MgTaCu4 (F-43m)

MgTaCu4 was built from MgZrCu4 (F-43m) by replacing Zr by Ta.

How was it computed?
Our DFT code relaxed the cell in r2SCAN, with our DFT code's soft PAW datasets, plane waves to 500 eV, Gaussian smearing of 0.1 eV. A copy was also relaxed with PBEsol (our DFT code).

Computing times, on virtual CPUs of a shared Intel Xeon server
Method | k-points | One run
r2SCAN (our DFT code) | 9×9×9 | 51 s on 1 CPU
PBEsol (our DFT code) | 9×9×9 | 51 s on 1 CPU
r2SCAN-L (VASP) | 9×9×9 | not given
r2SCAN+SOC (our DFT code) | 9×9×9 | 2.1 min on 1 CPU
HSE06 (our DFT code) | 7×7×7 | 92 s on 4 CPUs
One run is the wall time to compute the 6-atom cell from scratch, at fixed geometry with those k-points, plus any analysis of its bands, orbitals and charges, which differs between methods.

The plasma energy is the unscreened one, from the bands' slopes on the Fermi surface, which was sampled on a fine grid of its own, and not on the k-mesh. It is not the plasmon's energy, which is shifted by transitions between bands. Among metals that have been measured, Drude fits to optical data mostly come within 10% of such values for simple and noble metals. They are up to about 40% lower for transition metals and their compounds, and lower still for strongly correlated ones. Spin-orbit coupling can matter with Ta: in tests on metals with 5d elements, it lowered the plasma energy by 5% typically and 17% at most. The resistivity is only the part that phonons cause in a perfect, ordered crystal, by the Boltzmann equation with harmonic phonons and no thermal expansion. In tests, half of 74 compounds measured 1.1 to 2 times r2SCAN's value, or 1.2 to 2.1 times PBEsol's, in part from their defects. A quarter measured more, carbides often several times as much, and a few about a third less than was computed. Spin-orbit coupling is left out, and can matter with Ta: in tests with Ta, W, Re, Ir and Pt, leaving it out put the resistivity 4 to 36% low.

What does the calculation predict?
Property | r2SCAN | PBEsol
Formation energy (eV/atom) | 0.101 | 0.089
Volume per atom (Å³) | 13.54 | 13.39
Resistivity from phonons at 300 K (mean over directions), in μΩ cm | 36.5 | 39.1
Drude plasma energy (mean over directions), in eV | 3.46 | 3.34

It has no band gap in r2SCAN. It has none in HSE06 either.

What is known of its stability?
At 0 K, r2SCAN finds no imaginary vibration in a supercell of 48 atoms. In r2SCAN it is unstable against its elements.

Where are the atoms?
{"space_group": "F-43m (No. 216)", "abc_angstrom": [6.876, 6.876, 6.876], "angles": [90, 90, 90], "sites": [["Mg", "4a", 0, 0, 0], ["Cu", "16e", 0.1249, 0.1249, 0.6249], ["Ta", "4c", 0.25, 0.25, 0.25]]}